Relaxed structures: WMoGe2Si2

The outermost plane of Ge on both faces of a (100) film of WMoGe2Si2 was replaced by V, Sn or Hf. The film has 12 atoms in its cell. They relaxed, at the in-plane lattice that an earlier step gave it.

A (100) film of WMoGe2Si2, about 8 Å thick (on the ordered crystal's own axes), relaxed in PBE (Quantum ESPRESSO):
12
Lattice="3.2808 0 0 0 6.5704 0 0 0 19.699" pbc="T T F"
Ge 0 -0.001 6.386
Si 0 3.295 6.691
Mo 1.64 1.622 7.879
W 1.64 4.947 7.871
Si 0 0.048 9.118
Ge 0 3.217 9.209
Ge 1.64 4.982 10.49
Si 1.64 1.581 10.581
Mo 0 0.007 11.82
W 0 3.252 11.828
Si 1.64 4.905 13.008
Ge 1.64 1.629 13.313

A (100) film of WMoGe2Si2, about 8 Å thick (on the ordered crystal's own axes), with V for the outermost Ge, spin-polarized, relaxed in PBE (Quantum ESPRESSO):
12
Lattice="3.2808 0 0 0 6.5704 0 0 0 19.9223" pbc="T T F"
Si 0 3.332 6.638
V 0 6.441 6.649
Mo 1.64 1.598 7.945
W 1.64 4.979 7.973
Si 0 0.069 9.248
Ge 0 3.212 9.263
Si 1.64 1.56 10.674
Ge 1.64 4.987 10.659
W 0 3.22 11.949
Mo 0 0.031 11.978
V 1.64 1.758 13.274
Si 1.64 4.867 13.285

A (100) film of WMoGe2Si2, about 8 Å thick (on the ordered crystal's own axes), with Sn for the outermost Ge, relaxed in PBE (Quantum ESPRESSO):
12
Lattice="3.2808 0 0 0 6.5704 0 0 0 19.9223" pbc="T T F"
Sn 0 0.006 5.983
Si 0 3.29 6.834
Mo 1.64 1.651 7.999
W 1.64 4.922 7.979
Si 0 0.055 9.17
Ge 0 3.192 9.333
Ge 1.64 5.007 10.59
Si 1.64 1.574 10.753
W 0 3.277 11.943
Mo 0 6.548 11.924
Si 1.64 4.91 13.088
Sn 1.64 1.623 13.939

A (100) film of WMoGe2Si2, about 8 Å thick (on the ordered crystal's own axes), with Hf for the outermost Ge, relaxed in PBE (Quantum ESPRESSO):
12
Lattice="3.2808 0 0 0 6.5704 0 0 0 19.9223" pbc="T T F"
Hf 0 6.501 6.398
Si 0 3.322 6.635
Mo 1.64 1.635 7.959
W 1.64 4.933 7.983
Si 0 0.058 9.223
Ge 0 3.22 9.265
Si 1.64 1.571 10.699
Ge 1.64 4.979 10.658
W 0 3.267 11.939
Mo 0 6.564 11.964
Si 1.64 4.877 13.288
Hf 1.64 1.699 13.525
